Relaxed structures: Mo4SSeTe6

The amount of Sb in Mo4SSeTe6 was varied, by putting it in place of one Te atom (site 1 of 6) in cells of 24 and 12 atoms. In each cell the atoms and the lattice relaxed.

Mo4SSeTe6 (Pm), relaxed in rev-vdW-DF2 (VASP):
{"group": "Pm", "cell": {"a": 5.978, "b": 3.457, "c": 13.865, "beta": 90.03}, "sites": [["Mo", "1a", 0.3495, 0, 0.755], ["Mo", "1a", 0.6687, 0, 0.2538], ["Mo", "1b", 0.1553, 0.5, 0.2526], ["Mo", "1b", 0.8267, 0.5, 0.7555], ["S", "1a", 0.6716, 0, 0.8603], ["Se", "1b", 0.8292, 0.5, 0.3704], ["Te", "1a", 0.3285, 0, 0.3849], ["Te", "1a", 0.3311, 0, 0.1219], ["Te", "1a", 0.6741, 0, 0.6168], ["Te", "1b", 0.1688, 0.5, 0.625], ["Te", "1b", 0.1708, 0.5, 0.8867], ["Te", "1b", 0.8255, 0.5, 0.1169]]}

Mo4SSeTe6 (Pm), relaxed in LDA (CP2K):
{"group": "Pm", "cell": {"a": 5.933, "b": 3.432, "c": 13.703, "beta": 90.02}, "sites": [["Mo", "1a", 0.3508, 0, 0.7554], ["Mo", "1a", 0.6691, 0, 0.2538], ["Mo", "1b", 0.1545, 0.5, 0.2526], ["Mo", "1b", 0.8259, 0.5, 0.7559], ["S", "1a", 0.672, 0, 0.8601], ["Se", "1b", 0.8289, 0.5, 0.3698], ["Te", "1a", 0.3282, 0, 0.3851], ["Te", "1a", 0.3309, 0, 0.1217], ["Te", "1a", 0.6744, 0, 0.6164], ["Te", "1b", 0.1692, 0.5, 0.6255], ["Te", "1b", 0.1708, 0.5, 0.8872], ["Te", "1b", 0.8253, 0.5, 0.1163]]}

Sb substituting for Te (site 1 of 6) in Mo4SSeTe6 (Pm), 8.33% Sb, relaxed in rev-vdW-DF2 (VASP):
24
Lattice="-6.0012 3.466 -0.0048 6.0012 3.466 0.0048 -0.0083 -3.466 -13.5576" pbc="T T T"
Te 1.025 -1.731 -12.015
Te 1.025 1.731 -12.015
S -1.967 0 -11.647
S 4.032 0 -11.639
Mo -1.04 -1.732 -10.198
Mo -3.901 0 -10.201
Mo 2.099 0 -10.191
Mo -1.04 1.732 -10.198
Te -4.983 1.726 -8.404
Te 1.018 1.74 -8.399
Te -1.968 0 -8.279
Te -1.958 3.466 -8.284
Te 1.963 0 -5.277
Sb 1.97 3.466 -5.311
Se -1.035 1.73 -5.088
Se 4.967 1.736 -5.083
Mo 0.914 1.732 -3.472
Mo -1.989 3.466 -3.501
Mo 4.014 3.466 -3.486
Mo 0.914 5.2 -3.472
Te -4.02 3.466 -1.674
Te 1.976 3.466 -1.683
Te -1.058 1.74 -1.586
Te -1.058 5.192 -1.586

Sb substituting for Te (site 1 of 6) in Mo4SSeTe6 (Pm), 8.33% Sb, relaxed in LDA (CP2K):
24
Lattice="-5.9571 3.4428 -0.004 5.9571 3.4428 0.004 -0.0068 -3.4428 -13.3643" pbc="T T T"
Te 1.022 -1.72 -11.855
Te 1.022 1.72 -11.855
S -1.945 0 -11.481
S 4.009 0 -11.472
Mo -1.033 -1.72 -10.06
Mo -3.861 0 -10.064
Mo 2.094 0 -10.053
Mo -1.033 1.72 -10.06
Te -4.941 1.714 -8.285
Te 1.016 1.729 -8.281
Te -1.938 3.443 -8.155
Te -1.949 0 -8.149
Te 1.944 0 -5.208
Sb 1.951 3.443 -5.23
Se -1.031 1.718 -5.01
Se 4.926 1.725 -5.006
Mo -1.975 3.443 -3.453
Mo 0.901 1.722 -3.425
Mo 3.983 3.443 -3.439
Mo 0.901 5.163 -3.425
Te 1.958 3.443 -1.654
Te -1.055 1.728 -1.553
Te -3.994 3.443 -1.647
Te -1.055 5.158 -1.553

Sb substituting for Te (site 1 of 6) in Mo4SSeTe6 (Pm), 16.7% Sb, relaxed in rev-vdW-DF2 (VASP):
12
Lattice="0 -3.4394 0 -5.987 0 -0.0057 -0.0098 0 -13.6312" pbc="T T T"
Te -4.971 -1.72 -12.069
S -1.967 0 -11.694
Mo -1.039 -1.72 -10.237
Mo -3.895 0 -10.242
Te -4.976 -1.72 -8.438
Te -1.968 0 -8.314
Sb -4.013 0 -5.384
Se -1.03 -1.72 -5.12
Mo -5.066 -1.72 -3.503
Mo -1.993 0 -3.523
Te -4.019 0 -1.694
Te -1.045 -1.72 -1.605

Sb substituting for Te (site 1 of 6) in Mo4SSeTe6 (Pm), 16.7% Sb, relaxed in LDA (CP2K):
12
Lattice="0 -3.4222 0 -5.954 0 -0.0083 -0.016 0 -13.3624" pbc="T T T"
Te -4.939 -1.711 -11.856
S -1.948 0 -11.47
Mo -3.862 0 -10.056
Mo -1.034 -1.711 -10.047
Te -4.942 -1.711 -8.272
Te -1.955 0 -8.135
Sb -4.001 0 -5.265
Se -1.036 -1.711 -5.02
Mo -1.983 0 -3.455
Mo -5.059 -1.711 -3.438
Te -4.007 0 -1.658
Te -1.053 -1.711 -1.55
